Computed properties of Mg4PdHg2 (R-3m)

This crystal was built from Mg4PdAu2 (R-3m) by replacing Au by Zn, then replacing Zn by Hg.

Method
Structure relaxed by r2SCAN in our DFT code. Relaxed separately: the hybrid HSE06 (our DFT code), PBEsol (our DFT code) and the machine-learned potential MACE-MPA-0.

Computing times, on virtual CPUs of a shared AMD EPYC server
Method | k-points | One run
r2SCAN (our DFT code) | 9×9×9 | 62 s on 1 CPU
PBEsol (our DFT code) | 9×9×9 | 42 s on 1 CPU
MS2 (VASP) | 9×9×9 | not given
HSE06 (our DFT code) | 7×7×7 | 32 s on 8 CPUs
HISS (our DFT code) | 7×7×7 | 34 s on 8 CPUs
MACE-MPA-0 | n/a | under 1 s on 1 CPU
One run is the wall time to compute the 7-atom cell from scratch, at fixed geometry with those k-points, plus any analysis of its bands, orbitals and charges, which differs between methods.

HSE06 tends to make a metal's bands too wide and its moments too large, so a GGA is often nearer to measurement. The density of states is a broadened average over interpolated bands, and can be 20% or more from the value at the Fermi level itself.

Properties
Property | r2SCAN | HSE06 | PBEsol | MACE-MPA-0
Formation energy (eV/atom) | −0.360 | −0.402 | −0.381 | −0.332
Volume per atom (Å³) | 20.28 | 20.56 | 20.04 | 20.98
Bulk modulus (GPa) | 60 | 56 | 60 | 47
Density of states at E_F (states/eV per atom) | 0.29 | 0.28 | 0.31 | n/a
Shear modulus (GPa) | 24 | n/a | n/a | 19
Debye temperature from elasticity (K) | 227 | n/a | n/a | 204
Highest phonon at Γ (cm⁻¹) | n/a | 246 | 249 | 217

It has no band gap in r2SCAN. It has none in HSE06 or HISS either.

Stability
At 0 K, PBEsol finds no imaginary vibration at the zone centre.

Structure
The crystal is trigonal (R-3m). Its primitive cell in extended XYZ format, in Å:
7
Lattice="4.6603 0 0 -2.3302 -4.036 0 0 2.6906 -7.5474" pbc="T T T"
Mg 2.33 -1.345 -4.738
Mg 0 0 -2.809
Mg 2.33 1.345 -6.648
Mg 0 -2.691 -0.899
Pd 0 0 0
Hg 2.33 -1.345 -1.912
Hg 0 0 -5.635